Relaxed structures: PtNiAl2

In PtNiAl2, every Ni atom was replaced by Cu, Rh or Ir. Each began in the structure of PtNiAl2, and the atoms and the lattice relaxed within its symmetry.

PtNiAl2 (I-4m2), relaxed in vdW-DF (SIESTA):
{"group": "I-4m2", "cell": {"a": 3.686, "c": 8.32}, "sites": [["Al", "2b", 0, 0, 0.5], ["Al", "2d", 0, 0.5, 0.75], ["Ni", "2a", 0, 0, 0], ["Pt", "2c", 0, 0.5, 0.25]]}

PtCuAl2 (I-4m2), relaxed in PBEsol (our DFT code):
{"group": "I-4m2", "cell": {"a": 3.731, "c": 7.822}, "sites": [["Al", "2b", 0, 0, 0.5], ["Al", "2d", 0, 0.5, 0.75], ["Cu", "2a", 0, 0, 0], ["Pt", "2c", 0, 0.5, 0.25]]}

PtCuAl2 (I-4m2), relaxed in r2SCAN+rVV10 (our DFT code):
{"group": "I-4m2", "cell": {"a": 3.728, "c": 7.818}, "sites": [["Al", "2b", 0, 0, 0.5], ["Al", "2d", 0, 0.5, 0.75], ["Cu", "2a", 0, 0, 0], ["Pt", "2c", 0, 0.5, 0.25]]}

PtCuAl2 (I-4m2), relaxed in MS-PBEl (VASP):
{"group": "I-4m2", "cell": {"a": 3.739, "c": 7.837}, "sites": [["Al", "2b", 0, 0, 0.5], ["Al", "2d", 0, 0.5, 0.75], ["Cu", "2a", 0, 0, 0], ["Pt", "2c", 0, 0.5, 0.25]]}

PtCuAl2 (I-4m2), relaxed in vdW-DF (SIESTA):
{"group": "I-4m2", "cell": {"a": 3.824, "c": 8.05}, "sites": [["Al", "2b", 0, 0, 0.5], ["Al", "2d", 0, 0.5, 0.75], ["Cu", "2a", 0, 0, 0], ["Pt", "2c", 0, 0.5, 0.25]]}

PtRhAl2 (I-4m2), unstable to distortion according to a learned potential, relaxed in PBEsol (our DFT code):
{"group": "I-4m2", "cell": {"a": 3.619, "c": 8.545}, "sites": [["Al", "2b", 0, 0, 0.5], ["Al", "2d", 0, 0.5, 0.75], ["Pt", "2c", 0, 0.5, 0.25], ["Rh", "2a", 0, 0, 0]]}

PtRhAl2 (I-4m2), unstable to distortion according to a learned potential, relaxed in r2SCAN+rVV10 (our DFT code):
{"group": "I-4m2", "cell": {"a": 3.616, "c": 8.549}, "sites": [["Al", "2b", 0, 0, 0.5], ["Al", "2d", 0, 0.5, 0.75], ["Pt", "2c", 0, 0.5, 0.25], ["Rh", "2a", 0, 0, 0]]}

PtRhAl2 (I-4m2), unstable to distortion according to a learned potential, relaxed in MS-PBEl (VASP):
{"group": "I-4m2", "cell": {"a": 3.63, "c": 8.551}, "sites": [["Al", "2b", 0, 0, 0.5], ["Al", "2d", 0, 0.5, 0.75], ["Pt", "2c", 0, 0.5, 0.25], ["Rh", "2a", 0, 0, 0]]}

PtRhAl2 (I-4m2), unstable to distortion according to a learned potential, relaxed in vdW-DF (SIESTA):
{"group": "I-4m2", "cell": {"a": 3.689, "c": 8.845}, "sites": [["Al", "2b", 0, 0, 0.5], ["Al", "2d", 0, 0.5, 0.75], ["Pt", "2c", 0, 0.5, 0.25], ["Rh", "2a", 0, 0, 0]]}

PtIrAl2 (I-4m2), unstable to distortion according to a learned potential, relaxed in PBEsol (our DFT code):
{"group": "I-4m2", "cell": {"a": 3.65, "c": 8.471}, "sites": [["Al", "2b", 0, 0, 0.5], ["Al", "2d", 0, 0.5, 0.75], ["Ir", "2a", 0, 0, 0], ["Pt", "2c", 0, 0.5, 0.25]]}

PtIrAl2 (I-4m2), unstable to distortion according to a learned potential, relaxed in r2SCAN+rVV10 (our DFT code):
{"group": "I-4m2", "cell": {"a": 3.646, "c": 8.474}, "sites": [["Al", "2b", 0, 0, 0.5], ["Al", "2d", 0, 0.5, 0.75], ["Ir", "2a", 0, 0, 0], ["Pt", "2c", 0, 0.5, 0.25]]}

PtIrAl2 (I-4m2), unstable to distortion according to a learned potential, relaxed in MS-PBEl (VASP):
{"group": "I-4m2", "cell": {"a": 3.658, "c": 8.451}, "sites": [["Al", "2b", 0, 0, 0.5], ["Al", "2d", 0, 0.5, 0.75], ["Ir", "2a", 0, 0, 0], ["Pt", "2c", 0, 0.5, 0.25]]}

PtIrAl2 (I-4m2), unstable to distortion according to a learned potential, relaxed in vdW-DF (SIESTA):
{"group": "I-4m2", "cell": {"a": 3.712, "c": 8.766}, "sites": [["Al", "2b", 0, 0, 0.5], ["Al", "2d", 0, 0.5, 0.75], ["Ir", "2a", 0, 0, 0], ["Pt", "2c", 0, 0.5, 0.25]]}

PtRhAl2 (I-4m2), held on the lattice of PtNiAl2, relaxed in r2SCAN (our DFT code):
{"group": "I-4m2", "cell": {"a": 3.615, "c": 8.084}, "sites": [["Al", "2b", 0, 0, 0.5], ["Al", "2d", 0, 0.5, 0.75], ["Pt", "2c", 0, 0.5, 0.25], ["Rh", "2a", 0, 0, 0]]}

PtRhAl2 (I-4m2), held on the lattice of PtNiAl2, relaxed in PBEsol (our DFT code):
{"group": "I-4m2", "cell": {"a": 3.609, "c": 8.071}, "sites": [["Al", "2b", 0, 0, 0.5], ["Al", "2d", 0, 0.5, 0.75], ["Pt", "2c", 0, 0.5, 0.25], ["Rh", "2a", 0, 0, 0]]}

PtRhAl2 (I-4m2), held on the lattice of PtNiAl2, relaxed in r2SCAN+rVV10 (our DFT code):
{"group": "I-4m2", "cell": {"a": 3.607, "c": 8.059}, "sites": [["Al", "2b", 0, 0, 0.5], ["Al", "2d", 0, 0.5, 0.75], ["Pt", "2c", 0, 0.5, 0.25], ["Rh", "2a", 0, 0, 0]]}

PtRhAl2 (I-4m2), held on the lattice of PtNiAl2, relaxed in MS-PBEl (VASP):
{"group": "I-4m2", "cell": {"a": 3.617, "c": 8.092}, "sites": [["Al", "2b", 0, 0, 0.5], ["Al", "2d", 0, 0.5, 0.75], ["Pt", "2c", 0, 0.5, 0.25], ["Rh", "2a", 0, 0, 0]]}

PtRhAl2 (I-4m2), held on the lattice of PtNiAl2, relaxed in vdW-DF (SIESTA):
{"group": "I-4m2", "cell": {"a": 3.686, "c": 8.319}, "sites": [["Al", "2b", 0, 0, 0.5], ["Al", "2d", 0, 0.5, 0.75], ["Pt", "2c", 0, 0.5, 0.25], ["Rh", "2a", 0, 0, 0]]}
